Relaxed structures: LaSi

One point defect at a time was put into LaSi: Si vacancy; La vacancy. The perfect cell has 32 atoms. Its lattice was held, and the atoms relaxed.

A neutral Si vacancy in LaSi (Pnma), 32-atom cell, relaxed in PBEsol (VASP):
31
Lattice="0 7.9231 5.9834 0 -7.9231 5.9834 8.3557 0 -5.9834" pbc="T T T"
Si 8.067 -0.983 -3.685
La 6.805 -4.934 -0.71
Si 4.435 -2.915 -0.66
La 6.859 -0.969 -0.682
Si 4.461 0.99 -0.713
La 6.859 2.95 -0.682
Si 3.892 -0.938 0.72
La 1.47 0.99 0.657
Si 3.892 2.919 0.72
La 5.645 -6.933 2.246
Si 8.067 -4.959 2.299
La 5.673 -2.943 2.331
Si 8.101 -0.997 2.293
La 5.736 0.99 2.261
Si 8.101 2.977 2.293
La 5.673 4.924 2.331
La 2.686 -4.953 3.656
Si 0.293 -2.96 3.697
La 2.701 -0.991 3.702
Si 0.308 0.99 3.687
La 2.701 2.971 3.702
Si 0.293 4.941 3.697
La 2.686 6.934 3.656
Si 4.435 -3.028 5.324
La 6.805 -1.008 5.274
La 1.494 -3.002 6.66
Si 3.896 -1.086 6.689
La 1.55 0.99 6.665
Si 3.896 3.067 6.689
La 1.494 4.983 6.66
Si 0.26 0.99 9.678

A neutral La vacancy in LaSi (Pnma), 32-atom cell, relaxed in PBEsol (VASP):
31
Lattice="0 7.9231 5.9834 0 -7.9231 5.9834 8.3557 0 -5.9834" pbc="T T T"
Si 8.067 -0.985 -3.682
La 6.813 -4.985 -0.749
Si 4.447 -2.976 -0.715
Si 4.397 0.99 -0.749
La 6.832 -0.956 -0.599
La 6.832 2.936 -0.599
Si 3.921 -0.981 0.664
La 1.453 0.99 0.65
Si 3.921 2.962 0.664
La 5.673 -6.933 2.327
Si 8.067 -4.957 2.301
La 5.685 -2.968 2.309
Si 8.116 -1.007 2.338
Si 8.116 2.987 2.338
La 5.685 4.949 2.309
La 2.734 -0.941 3.619
La 2.734 2.921 3.619
La 2.687 -4.928 3.661
Si 0.285 -2.937 3.717
Si 0.281 0.99 3.719
Si 0.285 4.918 3.717
La 2.687 6.909 3.661
La 6.813 -0.958 5.235
Si 4.447 -2.967 5.269
Si 4.423 0.99 5.367
La 1.494 -2.98 6.655
Si 3.9 -1.004 6.692
La 1.52 0.99 6.665
Si 3.9 2.984 6.692
La 1.494 4.96 6.655
Si 0.307 0.99 9.667
